Computed properties of PtCu6Al (R-3m)

The starting structure is that of Cu3Al (Fm-3m), with 1/2 of the Al replaced by Pt in one ordered arrangement.

Structure relaxed by LDA in the program VASP. Relaxed separately: the machine-learned potential SevenNet-l3i5.

Computing times, on virtual CPUs of a shared server
Method | k-points | One run
LDA (VASP) | 10×10×10 | 2.6 min on 2 CPUs
rSCAN (VASP) | 10×10×10 | 8.3 min on 4 CPUs
SevenNet-l3i5 | n/a | under 1 s on 1 CPU
One run is the wall time to compute the 8-atom cell from scratch, at fixed geometry with those k-points, plus any analysis of its bands, orbitals and charges, which differs between methods.

A machine-learned potential finds that this structure, once disturbed, distorts and gains at least 31 meV per atom. The density of states is a broadened average over interpolated bands, and can be 20% or more from the value at the Fermi level itself.

The crystal is trigonal (R-3m). Its primitive cell in fractional coordinates:
a, b, c = 4.049, 4.049, 7.081 Å; α, β, γ = 106.61°, 106.61°, 60°
Al 0 0 0
Cu 0.2486 0.2486 0.7457
Cu 0.6275 0.6275 0.8825
Cu 0.8786 0.8786 0.6359
Cu 0.7514 0.7514 0.2543
Cu 0.1214 0.1214 0.3641
Cu 0.3725 0.3725 0.1175
Pt 0.5 0.5 0.5

At 0 K, SevenNet-l3i5 finds almost no stiffness against one strain.

Property | LDA | SevenNet-l3i5
Formation energy (eV/atom) | −0.123 | −0.122
Volume per atom (Å³) | 11.86 | 12.62
Density of states at E_F (states/eV per atom) | 0.34 | n/a

It has no band gap in LDA.